Relaxed structures: RbCaSb

Films of RbCaSb with (100) faces were cut to different thicknesses. Each has the bulk's composition, and bare surfaces. The in-plane lattice was held at the bulk's, and all atoms relaxed.

RbCaSb (P4/nmm), relaxed in HSE06:
{"group": "P4/nmm", "origin": 2, "cell": {"a": 5.391, "c": 8.525}, "sites": [["Ca", "2a", 0.25, 0.75, 0], ["Rb", "2c", 0.25, 0.25, 0.6349], ["Sb", "2c", 0.25, 0.25, 0.1957]]}

RbCaSb (P4/nmm), relaxed in PBEsol:
{"group": "P4/nmm", "origin": 2, "cell": {"a": 5.327, "c": 8.388}, "sites": [["Ca", "2a", 0.25, 0.75, 0], ["Rb", "2c", 0.25, 0.25, 0.6358], ["Sb", "2c", 0.25, 0.25, 0.1969]]}

RbCaSb (P4/nmm), relaxed in r2SCAN:
{"group": "P4/nmm", "origin": 2, "cell": {"a": 5.39, "c": 8.497}, "sites": [["Ca", "2a", 0.25, 0.75, 0], ["Rb", "2c", 0.25, 0.25, 0.635], ["Sb", "2c", 0.25, 0.25, 0.195]]}

The (100) surface of RbCaSb (P4/nmm), 8.0 Å film, relaxed in HSE06:
9
Lattice="5.3915 0 0 0 8.5247 0 0 0 18.327" pbc="T T F"
Sb 2.696 6.9 6.533
Ca 0 8.236 6.532
Rb 2.696 3.29 6.671
Ca 2.696 0.03 9.164
Sb 0 1.718 9.164
Rb 0 5.45 9.164
Rb 2.696 3.29 11.656
Sb 2.696 6.9 11.794
Ca 0 8.236 11.795

The (100) surface of RbCaSb (P4/nmm), 8.0 Å film, relaxed in PBEsol:
9
Lattice="5.3271 0 0 0 8.3884 0 0 0 18.327" pbc="T T F"
Ca 0 8.121 6.545
Sb 2.664 6.777 6.567
Rb 2.664 3.223 6.718
Ca 2.664 0.027 9.164
Sb 0 1.695 9.164
Rb 0 5.383 9.164
Rb 2.664 3.223 11.609
Sb 2.664 6.777 11.76
Ca 0 8.121 11.782

The (100) surface of RbCaSb (P4/nmm), 8.0 Å film, relaxed in r2SCAN:
9
Lattice="5.3897 0 0 0 8.4967 0 0 0 18.327" pbc="T T F"
Sb 2.695 6.881 6.544
Ca 0 8.21 6.529
Rb 2.695 3.272 6.661
Ca 2.695 0.04 9.164
Sb 0 1.707 9.164
Rb 0 5.432 9.164
Rb 2.695 3.272 11.666
Sb 2.695 6.881 11.783
Ca 0 8.21 11.798

The (100) surface of RbCaSb (P4/nmm), 10.7 Å film, relaxed in HSE06:
12
Lattice="5.3915 0 0 0 8.5247 0 0 0 20.9905" pbc="T T F"
Ca 0 7.855 6.544
Rb 2.696 2.963 6.577
Sb 2.696 6.503 6.737
Sb 0 1.51 8.893
Ca 2.696 8.387 9.183
Rb 0 5.252 9.326
Rb 2.696 3.273 11.664
Ca 0 0.138 11.808
Sb 2.696 7.015 12.097
Sb 0 2.022 14.253
Ca 2.696 0.67 14.447
Rb 0 5.561 14.414

The (100) surface of RbCaSb (P4/nmm), 10.7 Å film, relaxed in PBEsol:
12
Lattice="5.3271 0 0 0 8.3884 0 0 0 20.9905" pbc="T T F"
Rb 2.664 2.898 6.624
Ca 0 7.739 6.57
Sb 2.664 6.388 6.788
Sb 0 1.493 8.91
Ca 2.664 8.251 9.203
Rb 0 5.182 9.346
Rb 2.664 3.206 11.644
Ca 0 0.137 11.787
Sb 2.664 6.895 12.08
Sb 0 2 14.203
Ca 2.664 0.649 14.421
Rb 0 5.49 14.367

The (100) surface of RbCaSb (P4/nmm), 10.7 Å film, relaxed in r2SCAN:
12
Lattice="5.3897 0 0 0 8.4967 0 0 0 20.9905" pbc="T T F"
Ca 0 7.812 6.546
Rb 2.695 2.933 6.559
Sb 2.695 6.472 6.756
Sb 0 1.495 8.893
Ca 2.695 8.36 9.188
Rb 0 5.23 9.35
Rb 2.695 3.267 11.64
Ca 0 0.136 11.802
Sb 2.695 7.002 12.097
Sb 0 2.025 14.234
Ca 2.695 0.684 14.444
Rb 0 5.564 14.432

The (100) surface of RbCaSb (P4/nmm), 13.3 Å film, relaxed in HSE06:
15
Lattice="5.3915 0 0 0 8.5247 0 0 0 23.654" pbc="T T F"
Ca 0 8.153 6.493
Rb 2.696 3.248 6.633
Sb 2.696 6.814 6.571
Sb 0 1.711 9.015
Ca 2.696 0.041 9.109
Rb 0 5.454 9.259
Ca 0 0.112 11.827
Rb 2.696 3.179 11.827
Sb 2.696 6.964 11.827
Rb 0 5.454 14.395
Ca 2.696 0.041 14.545
Sb 0 1.711 14.639
Rb 2.696 3.248 17.021
Sb 2.696 6.814 17.083
Ca 0 8.153 17.161

The (100) surface of RbCaSb (P4/nmm), 13.3 Å film, relaxed in PBEsol:
15
Lattice="5.3271 0 0 0 8.3884 0 0 0 23.654" pbc="T T F"
Ca 0 8.037 6.539
Sb 2.664 6.694 6.639
Rb 2.664 3.18 6.704
Sb 0 1.69 9.047
Ca 2.664 0.041 9.145
Rb 0 5.38 9.286
Ca 0 0.115 11.827
Rb 2.664 3.126 11.827
Sb 2.664 6.842 11.827
Rb 0 5.38 14.368
Ca 2.664 0.041 14.51
Sb 0 1.69 14.607
Rb 2.664 3.18 16.95
Sb 2.664 6.694 17.015
Ca 0 8.037 17.116

The (100) surface of RbCaSb (P4/nmm), 13.3 Å film, relaxed in r2SCAN:
15
Lattice="5.3897 0 0 0 8.4967 0 0 0 23.654" pbc="T T F"
Ca 0 8.125 6.491
Rb 2.695 3.227 6.62
Sb 2.695 6.796 6.583
Sb 0 1.7 9.018
Ca 2.695 0.047 9.114
Rb 0 5.436 9.261
Ca 0 0.114 11.827
Rb 2.695 3.172 11.827
Sb 2.695 6.948 11.827
Rb 0 5.436 14.393
Ca 2.695 0.047 14.54
Sb 0 1.7 14.636
Rb 2.695 3.227 17.034
Sb 2.695 6.796 17.071
Ca 0 8.125 17.163

The (100) surface of RbCaSb (P4/nmm), 16.0 Å film, relaxed in HSE06:
18
Lattice="5.3915 0 0 0 8.5247 0 0 0 26.3175" pbc="T T F"
Ca 0 7.81 6.496
Rb 2.696 2.918 6.585
Sb 2.696 6.467 6.632
Sb 0 1.423 8.929
Ca 2.696 8.289 9.119
Rb 0 5.159 9.291
Rb 2.696 3.033 11.795
Ca 0 8.466 11.775
Sb 2.696 6.796 11.936
Sb 0 1.729 14.381
Ca 2.696 0.059 14.542
Rb 0 5.492 14.523
Rb 2.696 3.366 17.026
Ca 0 0.236 17.199
Sb 2.696 7.101 17.388
Sb 0 2.057 19.686
Rb 0 5.607 19.732
Ca 2.696 0.715 19.821

The (100) surface of RbCaSb (P4/nmm), 16.0 Å film, relaxed in PBEsol:
18
Lattice="5.3271 0 0 0 8.3884 0 0 0 26.3175" pbc="T T F"
Ca 0 7.715 6.558
Rb 2.664 2.875 6.674
Sb 2.664 6.372 6.713
Sb 0 1.423 8.984
Ca 2.664 8.17 9.173
Rb 0 5.105 9.339
Rb 2.664 2.982 11.804
Ca 0 8.334 11.792
Sb 2.664 6.679 11.948
Sb 0 1.71 14.37
Ca 2.664 0.054 14.525
Rb 0 5.406 14.514
Rb 2.664 3.284 16.979
Ca 0 0.218 17.145
Sb 2.664 6.966 17.333
Sb 0 2.016 19.604
Rb 0 5.513 19.644
Ca 2.664 0.673 19.759

The (100) surface of RbCaSb (P4/nmm), 16.0 Å film, relaxed in r2SCAN:
18
Lattice="5.3897 0 0 0 8.4967 0 0 0 26.3175" pbc="T T F"
Ca 0 7.78 6.498
Rb 2.695 2.895 6.575
Sb 2.695 6.448 6.647
Sb 0 1.412 8.936
Ca 2.695 8.265 9.127
Rb 0 5.142 9.303
Rb 2.695 3.022 11.781
Ca 0 8.436 11.777
Sb 2.695 6.778 11.937
Sb 0 1.719 14.38
Ca 2.695 0.06 14.541
Rb 0 5.474 14.536
Rb 2.695 3.355 17.014
Ca 0 0.232 17.19
Sb 2.695 7.085 17.382
Sb 0 2.049 19.67
Rb 0 5.601 19.743
Ca 2.695 0.717 19.819
